Trigonal Fe2PBr from first principles

Fe2PBr was built from Mn2PI (P3m1; itself made from ZnSe by substitution) by replacing I by Br, then replacing Mn by Fe.

Method
rev-vdW-DF2: plane-wave DFT (VASP), gave the structure

Computing times, on virtual CPUs of a shared server
Method | k-points | One run
rev-vdW-DF2 (VASP) | 10×10×5 | 1.9 min on 4 CPUs
One run is the wall time to compute the 4-atom cell from scratch, at fixed geometry with those k-points, plus any analysis of its bands, orbitals and charges, which differs between methods.

A machine-learned potential finds that this structure, once disturbed, distorts and gains at least 58 meV per atom. The density of states is a broadened average over interpolated bands, and can be 20% or more from the value at the Fermi level itself. The Fermi velocity is from interpolated bands, which at times puts it 10 to 20% too low. Bulk Fe2PBr was computed with one antiparallel order, which can lower its symmetry. At its relaxed geometry under rev-vdW-DF2, the parallel order ends about 90 meV per magnetic atom lower, so the moment, gap and stability given are not the ground state's.

Structure
data_Fe2PBr
_symmetry_space_group_name_H-M 'P3m1'
_symmetry_Int_Tables_number 156
_cell_length_a 3.555
_cell_length_b 3.555
_cell_length_c 6.862
_cell_angle_alpha 90
_cell_angle_beta 90
_cell_angle_gamma 120
loop_
_atom_site_label
_atom_site_fract_x
_atom_site_fract_y
_atom_site_fract_z
P1 0.3333 0.6667 0.4322
Fe1 0.3333 0.6667 0.1087
Fe2 0.6667 0.3333 0.3096
Br1 0.6667 0.3333 0.8995

Properties
Property | rev-vdW-DF2
Spin moment per atom (μB) | 0.01
Volume per atom (Å³) | 18.78
Density of states at E_F (states/eV per atom) | 0.97
Mean Fermi velocity (10⁵ m/s) | 0.8

It has no band gap in rev-vdW-DF2, and the states at the Fermi level are mainly Fe d.